Relaxed structures from a DFT study of Fe on In's site in In2O3 (Ia-3)

They can include metastable forms and reference structures, such as a clean host or a free molecule. Learned potentials proposed many of the starting structures, and made any amorphous part.

A periodic cell (FeIn31O48, charge +1, atomic moments summing to 2 μB), relaxed in r2SCAN:
80
Lattice="0 0 -10.1568 0 10.1568 0 10.1568 0 0" pbc="T T T"
In 7.652 2.156 -10.12
In 2.518 2.871 -10.125
O 8.891 8.919 -9.37
O 3.679 1.353 -9.208
O 6.525 3.733 -9.187
O 1.424 6.471 -9.2
O 9.367 1.271 -8.914
O 1.237 9.37 -8.896
O 0.951 3.687 -8.805
O 6.052 6.532 -8.834
O 4.035 8.746 -8.816
O 6.461 0.959 -8.732
O 3.731 4.115 -8.727
O 8.811 6.116 -8.749
In 5.093 2.552 -7.959
In 0.031 7.649 -8.001
In 7.996 10.13 -7.656
In 2.868 0.033 -7.636
In 2.198 5.096 -7.607
In 7.278 5.099 -7.624
In 0.03 2.521 -7.291
In 5.055 7.622 -7.283
O 1.353 0.952 -6.473
O 8.829 4.105 -6.532
O 3.733 6.056 -6.497
O 9.196 8.733 -6.474
O 6.424 9.186 -6.531
O 4.112 1.432 -6.426
O 6.053 3.663 -6.425
O 0.971 6.527 -6.426
O 8.746 1.344 -6.115
O 6.492 6.422 -6.059
O 3.625 8.83 -6.055
O 1.43 3.731 -6.044
In 5.077 0 -5.081
In 10.156 -0.001 -5.081
In 2.551 2.199 -5.061
In 7.619 2.877 -5.104
In 5.077 5.078 -5.081
In 10.155 5.078 -5.081
In 2.535 7.279 -5.058
In 7.604 7.956 -5.1
O 6.53 1.326 -4.106
O 3.662 3.734 -4.102
O 8.724 6.424 -4.118
O 1.408 8.812 -4.048
O 0.958 1.423 -3.685
O 9.183 3.629 -3.736
O 6.421 4.1 -3.665
O 4.101 6.494 -3.737
O 6.042 8.725 -3.736
O 8.801 9.204 -3.688
O 3.73 0.97 -3.63
O 1.325 6.051 -3.629
In 5.099 2.534 -2.879
In 10.124 7.635 -2.872
In 7.955 5.06 -2.555
In 2.157 0.023 -2.507
In 2.876 5.057 -2.538
In 7.286 10.124 -2.524
In 10.122 2.507 -2.162
In 5.062 7.604 -2.203
O 1.343 4.039 -1.413
O 6.423 6.041 -1.434
O 9.203 6.469 -1.357
O 3.696 9.197 -1.43
O 8.916 0.79 -1.266
O 6.118 1.411 -1.346
O 4.102 3.625 -1.328
O 0.793 8.882 -1.251
O 8.73 3.687 -0.961
O 3.629 6.424 -0.975
O 6.475 8.803 -0.954
O 1.261 1.236 -0.787
Fe 0 0 -0.002
In 5.077 0 -0.003
In 5.077 5.078 -0.003
In 10.156 5.078 -0.003
In 7.636 7.285 -0.037
In 2.502 8.001 -0.043

A periodic cell (FeIn31O48, charge +1, atomic moments summing to 3.9 μB), relaxed in r2SCAN:
80
Lattice="0 0 -10.1568 0 10.1568 0 10.1568 0 0" pbc="T T T"
In 7.649 2.174 -10.094
In 2.522 2.875 -10.13
O 8.855 8.908 -9.34
O 3.672 1.354 -9.207
O 6.517 3.743 -9.182
O 1.416 6.486 -9.193
O 1.213 9.394 -8.914
O 9.265 1.373 -8.841
O 0.959 3.693 -8.807
O 6.046 6.534 -8.832
O 4.011 8.744 -8.821
O 6.428 0.958 -8.725
O 3.731 4.118 -8.73
O 8.806 6.099 -8.75
In 5.085 2.555 -7.955
In 0.005 7.645 -7.997
In 2.872 0.042 -7.637
In 7.987 0.007 -7.636
In 2.194 5.099 -7.613
In 7.271 5.101 -7.616
In 0.009 2.538 -7.28
In 5.055 7.628 -7.287
O 1.348 0.956 -6.491
O 8.819 4.115 -6.516
O 3.733 6.055 -6.503
O 9.189 8.741 -6.472
O 6.423 9.192 -6.527
O 4.108 1.434 -6.422
O 6.052 3.659 -6.419
O 0.962 6.529 -6.434
O 8.745 1.346 -6.06
O 6.49 6.428 -6.057
O 3.631 8.833 -6.066
O 1.426 3.733 -6.046
In 5.077 -0.001 -5.082
In 10.155 0 -5.081
In 2.545 2.197 -5.063
In 7.619 2.879 -5.086
In 5.077 5.078 -5.081
In 10.154 5.078 -5.082
In 2.538 7.278 -5.075
In 7.609 7.958 -5.099
O 6.522 1.323 -4.096
O 3.665 3.728 -4.105
O 8.728 6.423 -4.117
O 1.409 8.81 -4.098
O 0.964 1.416 -3.691
O 9.193 3.629 -3.726
O 6.423 4.101 -3.659
O 4.102 6.496 -3.743
O 6.045 8.722 -3.739
O 8.805 9.2 -3.671
O 3.732 0.965 -3.635
O 1.334 6.042 -3.647
In 5.1 2.529 -2.875
In 10.144 7.618 -2.881
In 2.883 5.055 -2.547
In 7.961 5.057 -2.549
In 7.281 10.114 -2.527
In 2.167 10.152 -2.525
In 10.151 2.512 -2.164
In 5.069 7.6 -2.206
O 1.349 4.059 -1.411
O 6.424 6.038 -1.432
O 9.195 6.464 -1.353
O 3.725 9.199 -1.436
O 6.144 1.412 -1.34
O 4.108 3.622 -1.329
O 0.887 8.784 -1.318
O 8.943 0.755 -1.245
O 8.739 3.669 -0.969
O 3.638 6.412 -0.981
O 6.482 8.802 -0.957
O 1.302 1.251 -0.826
In 2.508 7.98 -0.066
In 5.078 -0.001 -0.002
In 5.078 5.078 -0.003
In 10.155 5.078 -0.001
In 7.631 7.281 -0.03
Fe 10.154 10.152 -0.005

A periodic cell (FeIn31O48, charge +3), relaxed in r2SCAN:
80
Lattice="0 0 -10.1568 0 10.1568 0 10.1568 0 0" pbc="T T T"
Fe 0.004 0.01 -10.151
In 7.638 2.165 -10.136
In 2.531 2.883 -10.121
O 8.9 8.941 -9.405
O 3.688 1.356 -9.208
O 6.529 3.73 -9.191
O 1.419 6.49 -9.195
O 9.404 1.258 -8.944
O 1.21 9.41 -8.903
O 0.95 3.69 -8.802
O 8.813 6.123 -8.755
O 6.051 6.531 -8.836
O 4.025 8.752 -8.819
O 6.488 0.963 -8.738
O 3.73 4.12 -8.725
In 0.022 7.639 -7.995
In 5.093 2.567 -7.95
In 2.881 0.037 -7.627
In 2.208 5.093 -7.592
In 7.282 5.104 -7.621
In 7.989 10.127 -7.646
In 0.036 2.532 -7.276
In 5.05 7.619 -7.286
O 1.355 0.951 -6.469
O 8.832 4.105 -6.531
O 3.731 6.06 -6.492
O 9.19 8.734 -6.492
O 6.425 9.188 -6.533
O 4.118 1.433 -6.428
O 6.06 3.667 -6.427
O 0.967 6.529 -6.43
O 8.752 1.34 -6.13
O 6.488 6.425 -6.064
O 3.627 8.833 -6.055
O 1.432 3.731 -6.039
In 2.565 2.209 -5.065
In 7.618 2.873 -5.107
In 5.078 5.078 -5.081
In 10.155 5.08 -5.08
In 2.537 7.282 -5.055
In 7.588 7.946 -5.094
In 5.078 10.156 -5.08
In 10.155 10.155 -5.082
O 6.529 1.323 -4.107
O 3.666 3.731 -4.098
O 8.723 6.426 -4.121
O 1.402 8.814 -4.041
O 0.962 1.42 -3.666
O 9.186 3.626 -3.733
O 6.424 4.095 -3.67
O 4.095 6.489 -3.735
O 6.037 8.724 -3.734
O 8.8 9.205 -3.693
O 3.727 0.968 -3.629
O 1.323 6.052 -3.628
In 5.103 2.538 -2.876
In 10.119 7.627 -2.88
In 7.945 5.065 -2.569
In 2.163 0.019 -2.52
In 2.873 5.051 -2.541
In 7.276 10.119 -2.533
In 10.127 2.514 -2.169
In 5.064 7.59 -2.213
O 1.34 4.027 -1.406
O 6.423 6.038 -1.436
O 9.203 6.464 -1.358
O 3.671 9.194 -1.427
O 8.942 0.755 -1.259
O 6.123 1.403 -1.345
O 4.104 3.627 -1.325
O 0.763 8.896 -1.223
O 8.733 3.666 -0.967
O 3.625 6.426 -0.971
O 6.467 8.801 -0.954
O 1.253 1.214 -0.747
In 5.076 -0.001 -0.004
In 5.078 5.079 -0.002
In 10.155 5.078 -0.003
In 7.626 7.277 -0.041
In 2.51 7.991 -0.035

A periodic cell (FeIn31O48, charge +3, atomic moments summing to 2 μB), relaxed in r2SCAN:
80
Lattice="0 0 -10.1568 0 10.1568 0 10.1568 0 0" pbc="T T T"
Fe 0.002 0.005 -10.155
In 7.636 2.17 -10.131
In 2.53 2.882 -10.112
O 8.902 8.931 -9.399
O 3.69 1.36 -9.205
O 6.527 3.737 -9.18
O 1.419 6.486 -9.197
O 9.4 1.254 -8.936
O 1.22 9.404 -8.906
O 0.953 3.691 -8.799
O 8.808 6.13 -8.758
O 6.048 6.534 -8.836
O 4.021 8.754 -8.813
O 6.485 0.962 -8.739
O 3.734 4.124 -8.723
In 5.099 2.558 -7.954
In 0.026 7.639 -7.99
In 2.881 0.046 -7.628
In 2.204 5.099 -7.602
In 7.284 5.109 -7.625
In 7.985 10.125 -7.642
In 0.045 2.531 -7.277
In 5.045 7.622 -7.288
O 1.359 0.954 -6.468
O 8.833 4.107 -6.536
O 3.732 6.059 -6.487
O 9.192 8.735 -6.487
O 6.418 9.177 -6.531
O 4.123 1.436 -6.424
O 6.06 3.672 -6.426
O 0.977 6.528 -6.423
O 8.754 1.346 -6.136
O 6.483 6.423 -6.062
O 3.623 8.834 -6.052
O 1.434 3.735 -6.035
In 5.077 0 -5.08
In 2.557 2.205 -5.06
In 7.621 2.87 -5.111
In 5.078 5.078 -5.081
In 10.155 5.079 -5.081
In 2.533 7.285 -5.051
In 7.596 7.951 -5.1
In 10.155 10.155 -5.082
O 6.532 1.322 -4.109
O 3.672 3.733 -4.099
O 8.721 6.422 -4.126
O 1.4 8.809 -4.032
O 0.962 1.419 -3.672
O 9.177 3.629 -3.739
O 6.423 4.096 -3.675
O 4.094 6.483 -3.735
O 6.032 8.721 -3.737
O 8.795 9.202 -3.693
O 3.735 0.978 -3.631
O 1.321 6.049 -3.625
In 5.109 2.534 -2.873
In 10.11 7.627 -2.882
In 7.95 5.058 -2.561
In 2.168 0.025 -2.522
In 2.869 5.046 -2.537
In 7.274 10.11 -2.533
In 10.124 2.516 -2.172
In 5.057 7.598 -2.208
O 1.345 4.022 -1.404
O 6.42 6.033 -1.438
O 9.202 6.464 -1.363
O 3.673 9.194 -1.424
O 8.931 0.759 -1.256
O 6.129 1.401 -1.349
O 4.106 3.623 -1.325
O 0.764 8.9 -1.23
O 8.734 3.672 -0.965
O 3.627 6.419 -0.982
O 6.465 8.797 -0.956
O 1.25 1.222 -0.755
In 5.077 -0.001 -0.003
In 5.077 5.079 -0.002
In 10.155 5.077 -0.003
In 7.626 7.276 -0.049
In 2.515 7.987 -0.035

A periodic cell (FeIn31O48, charge -3), relaxed in r2SCAN:
80
Lattice="0 0 -10.1568 0 10.1568 0 10.1568 0 0" pbc="T T T"
In 7.676 2.139 -10.132
O 8.825 8.852 -9.279
O 3.671 1.336 -9.202
O 6.521 3.721 -9.195
O 1.441 6.421 -9.205
O 9.274 1.328 -8.867
O 0.966 3.662 -8.822
O 6.061 6.511 -8.832
O 4.091 8.726 -8.835
O 1.302 9.266 -8.83
O 6.429 0.954 -8.726
O 3.738 4.099 -8.737
O 8.829 6.062 -8.739
In 5.09 2.533 -7.968
In 0.036 7.668 -8.019
In 8.014 10.117 -7.682
In 2.848 10.15 -7.659
In 2.198 5.082 -7.626
In 7.288 5.076 -7.635
In 0.002 2.498 -7.32
In 5.078 7.622 -7.294
O 1.345 0.957 -6.496
O 8.827 4.092 -6.525
O 3.746 6.047 -6.514
O 6.432 9.182 -6.526
O 4.108 1.421 -6.429
O 6.056 3.645 -6.422
O 0.971 6.512 -6.437
O 9.2 8.712 -6.435
O 8.734 1.324 -6.076
O 1.429 3.729 -6.059
O 6.508 6.408 -6.061
O 3.643 8.818 -6.066
In 2.541 2.189 -5.077
In 7.63 2.865 -5.09
In 0.002 5.072 -5.086
In 5.081 5.072 -5.086
In 2.532 7.28 -5.083
In 7.621 7.955 -5.095
In 0.003 10.15 -5.086
In 5.08 10.151 -5.087
O 6.52 1.326 -4.107
O 3.653 3.737 -4.111
O 8.732 6.415 -4.114
O 1.428 8.82 -4.096
O 4.107 6.5 -3.751
O 0.961 1.433 -3.737
O 9.191 3.632 -3.735
O 6.416 4.098 -3.659
O 6.054 8.725 -3.743
O 8.817 9.188 -3.676
O 3.73 0.963 -3.646
O 1.335 6.052 -3.648
In 5.084 2.523 -2.879
In 0.002 7.645 -2.854
In 2.148 0.029 -2.491
In 2.875 5.069 -2.537
In 7.963 5.063 -2.547
In 7.315 10.152 -2.512
In 10.126 2.477 -2.152
In 5.072 7.613 -2.204
O 1.333 4.083 -1.433
O 6.424 6.046 -1.435
O 9.197 6.482 -1.35
O 3.732 9.192 -1.446
O 8.861 0.879 -1.343
O 6.07 1.42 -1.339
O 4.102 3.634 -1.34
O 0.887 8.815 -1.308
O 8.721 3.724 -0.967
O 3.642 6.423 -0.977
O 6.492 8.808 -0.971
O 1.338 1.292 -0.892
In 2.508 2.838 -0.008
In 0.003 5.072 -0.008
In 5.082 5.072 -0.007
In 7.655 7.306 -0.007
In 2.486 8.005 -0.041
Fe 0.003 10.15 -0.008
In 5.082 10.151 -0.008

A periodic cell (FeIn31O48, charge -3, atomic moments summing to 3.9 μB), relaxed in r2SCAN:
80
Lattice="0 0 -10.1568 0 10.1568 0 10.1568 0 0" pbc="T T T"
In 7.636 7.3 -10.15
In 7.643 2.173 -10.146
O 3.652 1.336 -9.191
O 6.504 3.733 -9.19
O 1.431 6.412 -9.196
O 8.746 8.827 -9.191
O 9.178 1.415 -8.819
O 0.969 3.655 -8.822
O 6.053 6.507 -8.822
O 4.111 8.729 -8.827
O 1.329 9.19 -8.757
O 6.406 0.962 -8.724
O 3.735 4.104 -8.735
O 8.825 6.044 -8.731
In 5.076 2.535 -7.963
In 0.01 7.646 -7.985
In 2.195 5.08 -7.624
In 7.278 5.077 -7.625
In 2.854 10.147 -7.64
In 7.982 10.145 -7.646
In 10.146 2.521 -7.302
In 5.081 7.623 -7.284
O 1.336 0.968 -6.505
O 8.816 4.104 -6.508
O 3.742 6.048 -6.511
O 6.423 9.189 -6.508
O 4.102 1.424 -6.422
O 6.047 3.648 -6.417
O 0.966 6.506 -6.428
O 9.195 8.722 -6.413
O 1.424 3.738 -6.055
O 6.507 6.415 -6.051
O 3.649 8.818 -6.058
O 8.726 1.331 -6.042
In -0.001 0 -5.081
In 5.077 -0.001 -5.081
In 2.533 2.195 -5.08
In 7.621 2.876 -5.076
In 5.077 5.078 -5.081
In 10.155 5.078 -5.081
In 2.533 7.28 -5.086
In 7.622 7.961 -5.083
O 6.505 1.338 -4.104
O 3.648 3.741 -4.111
O 8.73 6.418 -4.107
O 1.428 8.826 -4.119
O 3.731 0.968 -3.654
O 0.959 1.434 -3.749
O 9.188 3.65 -3.733
O 6.412 4.107 -3.65
O 1.339 6.053 -3.654
O 4.107 6.508 -3.744
O 6.052 8.731 -3.74
O 8.818 9.188 -3.657
In 5.074 2.532 -2.877
In 0.008 7.636 -2.861
In 2.173 0.012 -2.515
In 7.3 0.009 -2.522
In 2.876 5.079 -2.536
In 7.96 5.076 -2.537
In 10.144 2.51 -2.176
In 5.078 7.62 -2.198
O 8.825 0.966 -1.405
O 1.33 4.112 -1.431
O 6.419 6.052 -1.426
O 3.748 9.194 -1.438
O 6.043 1.427 -1.334
O 4.102 3.649 -1.34
O 9.186 6.501 -1.34
O 0.976 8.741 -1.343
O 1.408 1.329 -0.971
O 8.723 3.744 -0.966
O 3.65 6.424 -0.971
O 6.503 8.82 -0.971
In 5.077 -0.001 -0.003
Fe 10.155 0 -0.002
In 2.518 2.855 -0.011
In 5.077 5.078 -0.003
In 10.155 5.078 -0.003
In 2.511 7.984 -0.016

A periodic cell (FeIn31O48, atomic moments summing to 4.8 μB), relaxed in r2SCAN:
80
Lattice="0 0 -10.1568 0 10.1568 0 10.1568 0 0" pbc="T T T"
In 7.649 2.161 -10.139
In 2.522 2.868 -10.15
O 8.799 8.861 -9.284
O 3.673 1.348 -9.195
O 6.515 3.729 -9.191
O 1.426 6.444 -9.199
O 9.279 1.356 -8.863
O 0.963 3.674 -8.811
O 6.051 6.512 -8.823
O 4.083 8.735 -8.821
O 1.294 9.281 -8.803
O 6.442 0.96 -8.732
O 3.734 4.111 -8.733
O 8.817 6.072 -8.738
In 5.087 2.541 -7.965
In 0.018 7.65 -7.998
In 7.994 10.137 -7.653
In 2.866 0.009 -7.635
In 2.193 5.088 -7.618
In 7.278 5.084 -7.625
In 0.008 2.524 -7.291
In 5.071 7.622 -7.282
O 1.347 0.964 -6.485
O 8.819 4.105 -6.514
O 3.735 6.05 -6.502
O 6.426 9.188 -6.518
O 4.11 1.425 -6.424
O 6.049 3.656 -6.422
O 0.967 6.516 -6.43
O 9.194 8.729 -6.446
O 8.734 1.338 -6.074
O 6.499 6.419 -6.053
O 3.644 8.82 -6.055
O 1.425 3.735 -6.048
In -0.001 -0.001 -5.081
In 5.077 0 -5.081
In 2.539 2.195 -5.071
In 7.622 2.878 -5.087
In 5.077 5.078 -5.081
In 10.156 5.079 -5.081
In 2.533 7.279 -5.074
In 7.614 7.961 -5.091
O 6.511 1.336 -4.107
O 3.655 3.737 -4.109
O 8.73 6.422 -4.114
O 1.42 8.818 -4.088
O 0.959 1.427 -3.715
O 9.188 3.641 -3.732
O 6.419 4.106 -3.659
O 4.105 6.5 -3.739
O 6.045 8.73 -3.737
O 8.807 9.192 -3.677
O 3.728 0.969 -3.643
O 1.335 6.051 -3.647
In 5.084 2.535 -2.88
In 10.147 7.632 -2.871
In 2.16 0.019 -2.51
In 2.876 5.072 -2.537
In 7.961 5.068 -2.544
In 7.288 10.147 -2.526
In 10.136 2.507 -2.164
In 5.068 7.616 -2.197
O 8.86 0.875 -1.359
O 1.337 4.084 -1.424
O 6.421 6.045 -1.428
O 9.191 6.482 -1.351
O 3.712 9.196 -1.43
O 6.071 1.421 -1.341
O 4.103 3.644 -1.338
O 0.875 8.8 -1.299
O 8.729 3.712 -0.963
O 3.64 6.427 -0.971
O 6.481 8.808 -0.967
O 1.356 1.295 -0.878
In 5.077 0 -0.003
Fe 10.155 -0.001 -0.003
In 5.077 5.078 -0.003
In 10.156 5.078 -0.002
In 7.631 7.288 -0.011
In 2.506 7.995 -0.023

A periodic cell (FeIn31O48, charge +2, atomic moments summing to 2.9 μB), relaxed in r2SCAN:
80
Lattice="0 0 -10.1568 0 10.1568 0 10.1568 0 0" pbc="T T T"
In 7.633 2.173 -10.133
In 2.536 2.887 -10.114
O 8.904 8.931 -9.402
O 3.687 1.357 -9.209
O 6.527 3.738 -9.187
O 1.416 6.486 -9.196
O 9.396 1.254 -8.932
O 1.224 9.399 -8.906
O 0.949 3.689 -8.802
O 8.806 6.13 -8.757
O 6.045 6.535 -8.836
O 4.025 8.754 -8.811
O 6.484 0.963 -8.741
O 3.732 4.121 -8.722
In 5.097 2.562 -7.954
In 0.025 7.634 -7.986
In 2.886 0.044 -7.622
In 2.204 5.098 -7.597
In 7.276 5.107 -7.621
In 7.982 10.131 -7.637
In 0.043 2.537 -7.271
In 5.049 7.618 -7.28
O 1.356 0.95 -6.471
O 8.832 4.111 -6.538
O 3.732 6.059 -6.492
O 9.192 8.739 -6.489
O 6.418 9.185 -6.531
O 4.12 1.437 -6.426
O 6.058 3.666 -6.426
O 0.97 6.528 -6.422
O 8.754 1.348 -6.132
O 6.488 6.423 -6.061
O 1.436 3.733 -6.038
O 3.621 8.833 -6.049
In 5.077 0 -5.081
In 10.156 -0.001 -5.081
In 2.561 2.205 -5.061
In 7.617 2.879 -5.109
In 5.077 5.078 -5.081
In 10.155 5.078 -5.081
In 2.537 7.277 -5.053
In 7.593 7.951 -5.101
O 6.534 1.323 -4.113
O 3.666 3.733 -4.1
O 8.718 6.424 -4.124
O 1.401 8.807 -4.031
O 0.962 1.417 -3.672
O 9.183 3.628 -3.741
O 6.422 4.098 -3.67
O 4.097 6.49 -3.736
O 6.034 8.719 -3.736
O 8.798 9.207 -3.691
O 3.737 0.972 -3.63
O 1.323 6.046 -3.623
In 5.105 2.538 -2.882
In 10.111 7.619 -2.889
In 7.95 5.059 -2.565
In 2.172 0.024 -2.525
In 2.878 5.049 -2.541
In 7.268 10.112 -2.539
In 10.128 2.522 -2.176
In 5.058 7.594 -2.208
O 6.129 1.402 -1.351
O 1.348 4.025 -1.405
O 6.422 6.035 -1.44
O 9.206 6.467 -1.36
O 3.671 9.194 -1.421
O 8.93 0.759 -1.256
O 4.109 3.621 -1.326
O 0.761 8.902 -1.231
O 8.738 3.671 -0.966
O 3.627 6.418 -0.975
O 6.468 8.799 -0.952
O 1.25 1.224 -0.758
Fe -0.001 0.001 -0.002
In 5.077 0 -0.003
In 5.077 5.078 -0.003
In 10.156 5.078 -0.003
In 7.619 7.269 -0.048
In 2.521 7.983 -0.03

A periodic cell (FeIn31O48, charge -1, atomic moments summing to 4.1 μB), relaxed in r2SCAN:
80
Lattice="0 0 -10.1568 0 10.1568 0 10.1568 0 0" pbc="T T T"
In 7.62 7.282 -10.153
In 0.028 0.013 -10.137
In 5.059 0.01 -10.14
In 2.538 2.863 -10.141
In 2.556 7.988 -10.13
O 6.492 3.734 -9.186
O 1.429 6.439 -9.185
O 8.758 8.822 -9.19
O 3.585 1.284 -9.121
O 9.189 1.429 -8.817
O 0.966 3.66 -8.817
O 6.036 6.514 -8.823
O 4.08 8.794 -8.775
O 6.419 0.972 -8.734
O 3.735 4.098 -8.73
O 8.816 6.057 -8.728
O 1.404 9.254 -8.672
In 5.057 2.515 -7.954
In 0.025 7.639 -7.96
In 7.962 -0.001 -7.619
In 2.193 5.078 -7.619
In 7.27 5.076 -7.621
Fe 2.883 10.143 -7.621
In 0.028 2.514 -7.277
In 5.059 7.637 -7.289
O 1.399 0.908 -6.556
O 4.072 1.366 -6.467
O 8.816 4.097 -6.512
O 3.735 6.06 -6.509
O 6.417 9.182 -6.506
O 6.034 3.641 -6.419
O 0.966 6.495 -6.42
O 9.186 8.725 -6.422
O 1.43 3.72 -6.051
O 6.494 6.42 -6.055
O 3.578 8.869 -6.13
O 8.755 1.332 -6.049
In 2.553 2.165 -5.111
In 7.62 2.874 -5.087
In 5.074 5.08 -5.082
In 10.155 5.072 -5.084
In 2.537 7.292 -5.097
In 7.615 7.959 -5.08
In 0.028 10.141 -5.102
In 5.057 10.148 -5.105
O 6.497 1.335 -4.124
O 3.649 3.73 -4.122
O 8.73 6.417 -4.112
O 1.43 8.81 -4.097
O 0.974 1.422 -3.758
O 3.739 0.96 -3.663
O 9.186 3.651 -3.742
O 6.418 4.108 -3.658
O 1.338 6.047 -3.661
O 4.102 6.511 -3.744
O 6.036 8.731 -3.745
O 8.82 9.189 -3.659
In 5.074 2.535 -2.891
In 0.002 7.619 -2.876
In 2.198 0 -2.541
In 7.272 0 -2.542
In 2.876 5.078 -2.542
In 7.959 5.078 -2.541
In 0.002 2.538 -2.205
In 5.075 7.621 -2.194
O 8.82 0.968 -1.423
O 1.339 4.109 -1.42
O 6.418 6.048 -1.427
O 3.74 9.194 -1.423
O 6.038 1.425 -1.34
O 4.102 3.644 -1.34
O 9.186 6.507 -1.341
O 0.975 8.734 -1.321
O 1.43 1.345 -0.984
O 8.73 3.74 -0.971
O 3.651 6.425 -0.963
O 6.499 8.82 -0.96
In 7.616 2.197 -0.002
In -0.001 5.084 0.001
In 5.075 5.075 -0.002

A periodic cell (FeIn31O48, charge +1, atomic moments summing to 3.9 μB), relaxed in r2SCAN:
80
Lattice="0 0 -10.1568 0 10.1568 0 10.1568 0 0" pbc="T T T"
In 5.059 0.039 -10.137
In 7.623 7.29 -10.148
In 2.569 7.988 -10.137
O 6.489 3.743 -9.186
O 1.417 6.49 -9.169
O 8.817 8.821 -9.183
O 3.563 1.306 -9.135
O 9.197 1.427 -8.825
O 0.963 3.688 -8.826
O 6.008 6.55 -8.821
O 6.426 0.979 -8.735
O 3.73 4.104 -8.737
O 8.797 6.055 -8.727
O 4.013 8.89 -8.692
O 1.479 9.319 -8.605
In 5.049 2.519 -7.974
In 10.155 7.602 -7.931
In 2.197 5.078 -7.619
In 7.249 5.078 -7.62
Fe 2.827 10.152 -7.621
In 7.973 10.156 -7.621
In -0.001 2.553 -7.31
In 5.05 7.637 -7.263
O 1.486 0.83 -6.641
O 4.018 1.27 -6.543
O 8.797 4.1 -6.512
O 3.731 6.052 -6.5
O 6.426 9.178 -6.505
O 6.01 3.608 -6.417
O 0.963 6.466 -6.414
O 9.196 8.729 -6.415
O 8.82 1.334 -6.058
O 1.418 3.663 -6.071
O 6.49 6.413 -6.053
O 3.564 8.85 -6.105
In 2.573 2.166 -5.104
In 7.624 2.865 -5.091
In 5.079 5.077 -5.076
In 10.152 5.055 -5.077
In 2.53 7.269 -5.08
In 7.615 7.944 -5.069
In 0.017 10.117 -5.074
In 5.06 10.119 -5.103
O 6.495 1.323 -4.148
O 3.653 3.723 -4.132
O 8.736 6.411 -4.107
O 1.429 8.804 -4.078
O 0.988 1.412 -3.799
O 3.75 0.954 -3.684
O 9.185 3.64 -3.748
O 6.425 4.103 -3.664
O 1.338 6.035 -3.659
O 4.106 6.505 -3.733
O 6.038 8.724 -3.736
O 8.816 9.176 -3.646
In 5.085 2.541 -2.898
In 0.005 7.609 -2.864
In 2.212 0 -2.542
In 2.882 5.078 -2.541
In 7.958 5.078 -2.541
In 7.266 10.155 -2.541
In 0.005 2.545 -2.221
In 5.084 7.616 -2.184
O 8.816 0.979 -1.438
O 1.337 4.119 -1.425
O 6.425 6.054 -1.419
O 3.748 9.201 -1.397
O 6.039 1.431 -1.348
O 4.106 3.652 -1.349
O 9.185 6.516 -1.336
O 0.986 8.743 -1.288
O 1.429 1.351 -1.005
O 8.737 3.744 -0.977
O 3.653 6.434 -0.951
O 6.493 8.832 -0.932
In 0.015 0.037 -0.01
In 7.616 2.213 -0.014
In 2.53 2.887 -0.003
In 5.079 5.079 -0.006
In 10.151 5.099 -0.007

A periodic cell (FeIn31O48, charge +3), relaxed in r2SCAN:
80
Lattice="0 0 -10.1568 0 10.1568 0 10.1568 0 0" pbc="T T T"
In 2.473 2.913 -10.146
In 2.569 7.969 -10.137
In 5.138 10.099 -10.139
O 6.479 3.724 -9.157
O 1.415 6.482 -9.155
O 8.815 8.812 -9.174
O 3.317 1.103 -8.862
O 9.175 1.419 -8.82
O 0.943 3.696 -8.817
O 6.02 6.508 -8.849
O 6.372 0.971 -8.719
O 3.718 3.979 -8.705
O 8.796 6.048 -8.721
O 4.069 8.869 -8.722
O 1.509 9.292 -8.584
In 5.102 2.52 -7.888
In 10.134 7.586 -7.918
In 2.192 5.072 -7.612
In 7.262 5.071 -7.612
In 7.968 10.15 -7.613
Fe 2.793 10.154 -7.614
In 10.135 2.557 -7.304
In 5.103 7.625 -7.337
O 1.507 0.852 -6.639
O 4.065 1.274 -6.506
O 8.795 4.094 -6.504
O 3.719 6.165 -6.52
O 6.372 9.173 -6.507
O 6.015 3.636 -6.373
O 0.944 6.446 -6.407
O 9.173 8.725 -6.405
O 3.315 9.038 -6.369
O 8.814 1.331 -6.051
O 1.414 3.663 -6.066
O 6.479 6.419 -6.067
In 5.136 0.044 -5.088
In 2.569 2.174 -5.088
In 7.635 2.88 -5.064
In 10.133 5.046 -5.061
In 5.08 5.104 -5.052
In 2.472 7.231 -5.079
In 7.608 7.93 -5.058
In 0.003 10.122 -5.066
O 6.535 1.344 -4.102
O 3.649 3.74 -4.116
O 8.722 6.404 -4.099
O 1.477 8.809 -4.12
O 0.997 1.39 -3.765
O 4.072 6.537 -3.759
O 6.019 8.741 -3.756
O 3.767 0.95 -3.693
O 9.187 3.634 -3.735
O 6.408 4.107 -3.642
O 1.316 6.037 -3.644
O 8.831 9.166 -3.64
In 5.086 2.545 -2.871
In 10.153 7.608 -2.854
In 2.865 5.073 -2.534
In 7.951 5.072 -2.535
In 7.29 10.15 -2.535
In 2.243 10.151 -2.534
In 10.153 2.535 -2.214
In 5.088 7.598 -2.199
O 8.829 0.978 -1.426
O 1.316 4.108 -1.421
O 6.411 6.037 -1.426
O 3.768 9.193 -1.377
O 6.018 1.401 -1.313
O 4.071 3.606 -1.311
O 9.191 6.508 -1.332
O 0.997 8.754 -1.301
O 8.723 3.741 -0.968
O 3.652 6.404 -0.952
O 6.536 8.799 -0.965
O 1.477 1.335 -0.947
In 0.003 0.022 -0.003
In 7.607 2.213 -0.01
In 5.082 5.039 -0.017
In 10.133 5.098 -0.005
In 7.638 7.263 -0.006
